Relaxed structures: TiNiSi2

The amount of Zr in TiNiSi2 was varied, by putting it in place of one Ti atom in cells of 32 and 16 atoms. In each cell the atoms and the lattice relaxed.

Zr substituting for Ti in TiNiSi2 (P4/mmm), 12.5% Zr, relaxed in PBEsol (VASP):
{"group": "Fmmm", "cell": {"a": 7.577, "b": 14.134, "c": 15.152}, "sites": [["Ni", "16j", 0.25, 0.25, 0.1252], ["Ni", "16n", 0.2337, 0, 0.3704], ["Si", "16k", 0.25, 0.1252, 0.25], ["Si", "16m", 0, 0.1246, 0.3741], ["Si", "16m", 0, 0.1293, 0.1272], ["Si", "16o", 0.2428, 0.1283, 0.5], ["Ti", "4b", 0, 0, 0.5], ["Ti", "8c", 0, 0.25, 0.25], ["Ti", "8h", 0, 0.2471, 0], ["Ti", "8i", 0, 0, 0.2439], ["Zr", "4a", 0, 0, 0]]}

Zr substituting for Ti in TiNiSi2 (P4/mmm), 25% Zr, relaxed in PBEsol (VASP):
{"group": "I4/mmm", "cell": {"a": 7.619, "c": 7.111}, "sites": [["Ni", "8h", 0.2416, 0.2416, 0], ["Si", "16n", 0, 0.2548, 0.244], ["Ti", "2a", 0, 0, 0], ["Ti", "4c", 0, 0.5, 0], ["Zr", "2b", 0, 0, 0.5]]}
